Orthorhombic CoNi3Cu2In2 from first principles

This crystal was derived from Ni2AuIn (P4/mmm) by replacing Au by Cu, then replacing 25% of the Ni by Co in an ordered pattern.

How was it computed?
r2SCAN: meta-GGA DFT, gave the structure
PBEsol: plane-wave DFT, relaxed for itself
PET-OMat-S: machine-learned potential, relaxed for itself

Computing times, on virtual CPUs of a shared AMD EPYC server
Method | k-points | One run
r2SCAN | 9×9×9 | 2.3 min on 2 CPUs
PBEsol | 9×9×9 | 2.3 min on 1 CPU
r2SCAN+rVV10 | 9×9×9 | 64 s on 2 CPUs
PET-OMat-S | n/a | under 1 s on 1 CPU
PBEsol+DMFT (w2dynamics) | 8×8×8 | not given
One run is the wall time to compute the 8-atom cell from scratch, at fixed geometry with those k-points, plus any analysis of its bands, orbitals and charges, which differs between methods. DMFT's k-points and times are for primitive cells, which can have fewer atoms, and one run covers its bands and all the iterations of its loop.

r2SCAN tends to overstate a metal's moments. The density of states is a broadened average over interpolated bands, and can be 20% or more from the value at the Fermi level itself. Bulk CoNi3Cu2In2 was computed with parallel spins. At its relaxed geometry under PBEsol, the lower of two antiparallel starts ends within 15 meV per magnetic atom, so the true order is left open. That test may not hold for r2SCAN, which finds much larger moments.

Where are the atoms?
data_CoNi3Cu2In2
_symmetry_space_group_name_H-M 'Fmmm'
_symmetry_Int_Tables_number 69
_cell_length_a 7.265
_cell_length_b 7.491
_cell_length_c 7.71
_cell_angle_alpha 90
_cell_angle_beta 90
_cell_angle_gamma 90
loop_
_atom_site_label
_atom_site_fract_x
_atom_site_fract_y
_atom_site_fract_z
Co1 0 0 0
Ni1 0 0 0.5
Ni2 0 0.25 0.25
In1 0.25 0 0.25
Cu1 0.25 0.25 0

What is known of its stability?
At 0 K, r2SCAN finds no imaginary vibration at the zone centre. In r2SCAN it is unstable against its elements.

What does the calculation predict?
Property | r2SCAN | PBEsol | PET-OMat-S
Formation energy (eV/atom) | 0.021 | 0.006 | 0.011
Spin moment per atom (μB) | 0.19 | 0.09 | n/a
Volume per atom (Å³) | 13.11 | 12.75 | 13.30
Bulk modulus (GPa) | n/a | 163 | 144
Density of states within 0.4 eV of E_F (states/eV per atom) | 0.51 | 0.86 | n/a

It has no band gap in r2SCAN, and the states at the Fermi level are mainly Ni d and Co d. Dynamical mean-field theory (PBEsol+DMFT in w2dynamics; U = 7.3 eV and J = 0.88 eV on Co d; U = 8.5 eV and J = 0.93 eV on Ni d) describes the paramagnet at 600 K. Such results depend on U and J. The paramagnet is a Fermi liquid. It has a mass enhancement of 2.5 and unscreened d moments of up to 1.0 μB.